EuPt2Sn3 (Cmcm)

The starting structure is that of EuNi2Ga3 (Cmcm), with Ni replaced by Pt, and Ga replaced by Sn.

VASP relaxed the atoms and the lattice in PBE+U, with PBE PAW potentials (Sn_d, Eu, Pt), a 520 eV cutoff, Gaussian smearing of 0.1 eV, U = 6 eV on Eu f and 4×4×5 k-points along the computed cell's own vectors. The spins are collinear and spin–orbit coupling is left out, so no moment has an orbital part. An atom's moment is the part within a sphere round it, so the atoms' moments needn't add up to the cell's. In a test, a search of spin orders like the one below ended with antiparallel spins for three in four known antiferromagnets, and with parallel ones for seven in eight ferromagnets.

Computing times, on virtual CPUs of a shared Intel Xeon server
Method | k-points | Work | Runs | Total CPU time
PBE+U (VASP) | 4×4×5 | 1 cell of 12 atoms, relaxed | 6 | 40 h
A total includes any relaxation, mostly from another method's geometry, and further runs for band edges, spin states, other properties or references, whose cells and meshes can differ.

The atoms moved far, or the cell changed much in shape, as it relaxed. So its bonds may not be those of the starting structure. The PBE+U formation energy is against the pure elements, each relaxed by the same method, and has no fitted corrections. In a test on known compounds, such values lay typically 0.05 eV per atom from measured enthalpies, and over 0.18 in one case of ten. It doesn't show whether the crystal is stable against other compounds.

The crystal is orthorhombic, Cmcm (No. 63), with a = 10.364 Å, b = 9.270 Å, c = 5.727 Å. These and the sites are of the conventional cell, and the computed one has 12 atoms.

Element | Site | Position | Spin moment in PBE+U (μB)
Sn | 4c | 0, 0.0796, 3/4 | 0.01
Sn | 8g | 0.1609, 0.2576, 1/4 | −0.01
Eu | 4c | 0, 0.5876, 1/4 | 6.75
Pt | 8e | 0.2309, 0, 0 | −0.02

Net spin moment of the 12-atom cell: PBE+U gives 14.19 μB
Formation energy: PBE+U gives −0.504 eV/atom
Volume: PBE+U gives 22.93 Å³ per atom

In PBE+U the state given has parallel spins, and no gap or one of under 0.1 eV. Its spins started with sizes of 7 μB on Eu. The crystal was first relaxed from a start with parallel spins, and two other patterns of signs were then tried at that geometry. The first state is the one given. The nearest other had antiparallel spins that cancel, and lay within 1 meV per atom of Eu of it, above or below. So small a difference leaves the true order open. The relaxation kept the symmetry of the atoms and their starting spins. Any distortions of under 0.02 Å were then averaged out.